Trigonal IrNi3Ru6Al2 from first principles

IrNi3Ru6Al2 was built from IrNi3Cu6Al2 (P3m1; itself made from Cu3Al by substitution) by replacing Cu by Ag, then replacing Ag by Ru.

The geometry is from PBEsol (our DFT code, 420 eV cutoff) under symmetry constraints. Single-point runs followed with the hybrid HSE06 (our DFT code).

Computing times, on virtual CPUs of a shared AMD EPYC server
Method | k-points | One run
PBEsol (our DFT code) | 8×8×3 | 39 s on 1 CPU
TM (VASP) | 8×8×3 | not given
r2SCAN (VASP) | 8×8×3 | not given
HSE06 (our DFT code) | 8×8×3 | 85 s on 6 CPUs
One run is the wall time to compute the 12-atom cell from scratch, at fixed geometry with those k-points, plus any analysis of its bands, orbitals and charges, which differs between methods.

The properties listed below are for a state with no moment on Ni. HSE06 tends to make a metal's bands too wide and its moments too large, so a GGA is often nearer to measurement. The density of states is a broadened average over interpolated bands, and can be 20% or more from the value at the Fermi level itself.

Method | Formation energy (eV/atom) | Volume per atom (Å³) | Density of states within 0.4 eV of E_F (states/eV per atom)
PBEsol | 0.015 | 12.91 | 1.25
HSE06 | n/a | n/a | 0.82

It has no band gap in PBEsol, and the states at the Fermi level are mainly Ru d and Ni d. It has none in HSE06 either. The machine-learned potential MACE-MPA-0 has no result, as it relaxes the parent to another structure.

The crystal is trigonal, P3m1 (No. 156), with a = 4.174 Å, c = 10.268 Å. Its sites are Al 1a (0, 0, 0.0362), 1b (1/3, 2/3, 0.3061); Ni 1a (0, 0, 0.5302), 1b (1/3, 2/3, 0.5463), 1b (1/3, 2/3, 0.0475); Ru 1b (1/3, 2/3, 0.7963), 1c (2/3, 1/3, 0.9160), 1a (0, 0, 0.7853), 1c (2/3, 1/3, 0.4223), 1c (2/3, 1/3, 0.1655), 1a (0, 0, 0.2820); Ir 1c (2/3, 1/3, 0.6663).